Relaxed structures: MgNbCo2

The outermost plane of Mg on both faces of a (110) film of MgNbCo2 was replaced by Ga, Ag or In. The film has 20 atoms in its cell. They relaxed, at the in-plane lattice that an earlier step gave it.

A (110) film of MgNbCo2, about 11 Å thick, spin-polarized, relaxed in PBEsol (VASP):
20
Lattice="4.2222 0 0 0 5.9711 0 0 0 21.4449" pbc="T T F"
Mg 2.111 2.986 6.126
Nb 2.111 0 6.634
Co 0 1.421 6.696
Co 0 4.55 6.696
Nb 0 2.986 8.524
Co 2.111 1.511 8.592
Co 2.111 4.46 8.592
Mg 0 0 8.709
Nb 2.111 0 10.722
Co 0 1.523 10.722
Mg 2.111 2.986 10.722
Co 0 4.448 10.722
Mg 0 0 12.736
Co 2.111 1.511 12.853
Nb 0 2.986 12.921
Co 2.111 4.46 12.853
Co 0 1.421 14.749
Co 0 4.55 14.749
Nb 2.111 0 14.811
Mg 2.111 2.986 15.319

A (110) film of MgNbCo2, about 11 Å thick, spin-polarized, relaxed in LDA (our DFT code):
20
Lattice="4.2222 0 0 0 5.9711 0 0 0 21.4449" pbc="T T F"
Mg 2.111 2.986 6.226
Nb 2.111 0 6.715
Co 0 1.413 6.776
Co 0 4.558 6.776
Co 2.111 1.51 8.633
Nb 0 2.986 8.56
Co 2.111 4.461 8.633
Mg 0 0 8.754
Nb 2.111 0 10.722
Co 0 1.534 10.722
Mg 2.111 2.986 10.722
Co 0 4.437 10.722
Mg 0 0 12.69
Co 2.111 1.51 12.812
Co 2.111 4.461 12.812
Nb 0 2.986 12.884
Nb 2.111 0 14.73
Co 0 1.413 14.668
Co 0 4.558 14.668
Mg 2.111 2.986 15.219

A (110) film of MgNbCo2, about 11 Å thick, spin-polarized, relaxed in r2SCAN (our DFT code) (doubtful):
20
Lattice="4.2222 0 0 0 5.9711 0 0 0 21.4449" pbc="T T F"
Mg 2.111 2.986 6.161
Co 0 1.468 6.52
Co 0 4.503 6.52
Nb 2.111 0 6.593
Co 2.111 1.501 8.547
Nb 0 2.986 8.533
Co 2.111 4.47 8.547
Mg 0 0 8.642
Nb 2.111 0 10.722
Co 0 1.523 10.722
Mg 2.111 2.986 10.722
Co 0 4.448 10.722
Mg 0 0 12.802
Co 2.111 1.501 12.898
Nb 0 2.986 12.912
Co 2.111 4.47 12.898
Nb 2.111 0 14.852
Co 0 1.468 14.925
Co 0 4.503 14.925
Mg 2.111 2.986 15.284

A (110) film of MgNbCo2, about 11 Å thick, with Ga for the outermost Mg, spin-polarized, relaxed in PBEsol (VASP):
20
Lattice="4.2222 0 0 0 5.9711 0 0 0 22.2027" pbc="T T F"
Ga 2.111 2.986 6.833
Nb 2.111 0 6.961
Co 0 1.555 7.06
Co 0 4.416 7.06
Mg 0 0 9.028
Co 2.111 1.463 8.963
Nb 0 2.986 8.972
Co 2.111 4.508 8.963
Nb 2.111 0 11.101
Co 0 1.498 11.101
Mg 2.111 2.986 11.101
Co 0 4.473 11.101
Mg 0 0 13.175
Co 2.111 1.463 13.24
Nb 0 2.986 13.23
Co 2.111 4.508 13.24
Co 0 1.555 15.142
Co 0 4.416 15.142
Nb 2.111 0 15.242
Ga 2.111 2.986 15.37

A (110) film of MgNbCo2, about 11 Å thick, with Ga for the outermost Mg, spin-polarized, relaxed in LDA (our DFT code) (doubtful):
20
Lattice="4.2222 0 0 0 5.9711 0 0 0 22.2027" pbc="T T F"
Ga 2.111 2.986 6.93
Nb 2.111 0 7.04
Co 0 1.554 7.15
Co 0 4.417 7.15
Co 2.111 1.452 9.006
Nb 0 2.986 9.012
Co 2.111 4.519 9.006
Mg 0 0 9.071
Nb 2.111 0 11.101
Co 0 1.506 11.101
Mg 2.111 2.986 11.101
Co 0 4.465 11.101
Mg 0 0 13.132
Co 2.111 1.452 13.197
Nb 0 2.986 13.191
Co 2.111 4.519 13.197
Co 0 1.554 15.053
Co 0 4.417 15.053
Nb 2.111 0 15.163
Ga 2.111 2.986 15.273

A (110) film of MgNbCo2, about 11 Å thick, with Ga for the outermost Mg, spin-polarized, relaxed in r2SCAN (our DFT code) (doubtful):
20
Lattice="4.2222 0 0 0 5.9711 0 0 0 22.2027" pbc="T T F"
Co 0 1.568 6.84
Co 0 4.403 6.84
Nb 2.111 0 6.903
Ga 2.111 2.986 6.871
Co 2.111 1.464 8.907
Co 2.111 4.507 8.907
Mg 0 0 8.963
Nb 0 2.986 8.959
Nb 2.111 0 11.101
Co 0 1.499 11.101
Mg 2.111 2.986 11.101
Co 0 4.473 11.101
Mg 0 0 13.239
Nb 0 2.986 13.244
Co 2.111 1.464 13.296
Co 2.111 4.507 13.296
Nb 2.111 0 15.3
Ga 2.111 2.986 15.332
Co 0 1.568 15.363
Co 0 4.403 15.363

A (110) film of MgNbCo2, about 11 Å thick, with Ag for the outermost Mg, relaxed in PBEsol (VASP):
20
Lattice="4.2222 0 0 0 5.9711 0 0 0 22.2027" pbc="T T F"
Ag 2.111 2.986 6.671
Nb 2.111 0 6.974
Co 0 1.426 7.081
Co 0 4.545 7.081
Nb 0 2.986 8.913
Co 2.111 1.476 8.979
Co 2.111 4.495 8.979
Mg 0 0 9.083
Nb 2.111 0 11.101
Co 0 1.53 11.101
Mg 2.111 2.986 11.101
Co 0 4.441 11.101
Mg 0 0 13.12
Co 2.111 1.476 13.224
Co 2.111 4.495 13.224
Nb 0 2.986 13.29
Co 0 1.426 15.122
Co 0 4.545 15.122
Nb 2.111 0 15.229
Ag 2.111 2.986 15.532

A (110) film of MgNbCo2, about 11 Å thick, with Ag for the outermost Mg, relaxed in LDA (our DFT code):
20
Lattice="4.2222 0 0 0 5.9711 0 0 0 22.2027" pbc="T T F"
Ag 2.111 2.986 6.786
Nb 2.111 0 7.048
Co 0 1.417 7.157
Co 0 4.554 7.157
Nb 0 2.986 8.947
Co 2.111 1.464 9.023
Co 2.111 4.507 9.023
Mg 0 0 9.127
Nb 2.111 0 11.101
Co 0 1.544 11.101
Mg 2.111 2.986 11.101
Co 0 4.427 11.101
Mg 0 0 13.076
Co 2.111 1.464 13.18
Co 2.111 4.507 13.18
Nb 0 2.986 13.256
Co 0 1.417 15.046
Co 0 4.554 15.046
Nb 2.111 0 15.154
Ag 2.111 2.986 15.417

A (110) film of MgNbCo2, about 11 Å thick, with Ag for the outermost Mg, relaxed in r2SCAN (our DFT code):
20
Lattice="4.2222 0 0 0 5.9711 0 0 0 22.2027" pbc="T T F"
Ag 2.111 2.986 6.574
Nb 2.111 0 6.924
Co 0 1.445 7.069
Co 0 4.526 7.069
Nb 0 2.986 8.904
Co 2.111 1.474 8.959
Co 2.111 4.497 8.959
Mg 0 0 9.056
Nb 2.111 0 11.101
Co 0 1.516 11.101
Mg 2.111 2.986 11.101
Co 0 4.455 11.101
Mg 0 0 13.146
Co 2.111 1.474 13.243
Co 2.111 4.497 13.243
Nb 0 2.986 13.299
Co 0 1.445 15.134
Co 0 4.526 15.134
Nb 2.111 0 15.279
Ag 2.111 2.986 15.629

A (110) film of MgNbCo2, about 11 Å thick, with In for the outermost Mg, spin-polarized, relaxed in PBEsol (VASP):
20
Lattice="4.2222 0 0 0 5.9711 0 0 0 22.2027" pbc="T T F"
In 2.111 2.986 6.522
Nb 2.111 0 6.973
Co 0 1.455 7.068
Co 0 4.516 7.068
Nb 0 2.986 8.944
Co 2.111 1.484 8.973
Co 2.111 4.487 8.973
Mg 0 0 9.068
Nb 2.111 0 11.101
Co 0 1.52 11.101
Mg 2.111 2.986 11.101
Co 0 4.451 11.101
Mg 0 0 13.134
Co 2.111 1.484 13.23
Co 2.111 4.487 13.23
Nb 0 2.986 13.259
Co 0 1.455 15.135
Co 0 4.516 15.135
Nb 2.111 0 15.23
In 2.111 2.986 15.681

A (110) film of MgNbCo2, about 11 Å thick, with In for the outermost Mg, spin-polarized, relaxed in LDA (our DFT code):
20
Lattice="4.2222 0 0 0 5.9711 0 0 0 22.2027" pbc="T T F"
In 2.111 2.986 6.633
Nb 2.111 0 7.05
Co 0 1.454 7.149
Co 0 4.517 7.149
Co 2.111 1.475 9.016
Nb 0 2.986 8.983
Co 2.111 4.496 9.016
Mg 0 0 9.111
Nb 2.111 0 11.101
Co 0 1.53 11.101
Mg 2.111 2.986 11.101
Co 0 4.442 11.101
Mg 0 0 13.092
Co 2.111 1.475 13.186
Nb 0 2.986 13.219
Co 2.111 4.496 13.186
Co 0 1.454 15.054
Co 0 4.517 15.054
Nb 2.111 0 15.153
In 2.111 2.986 15.569
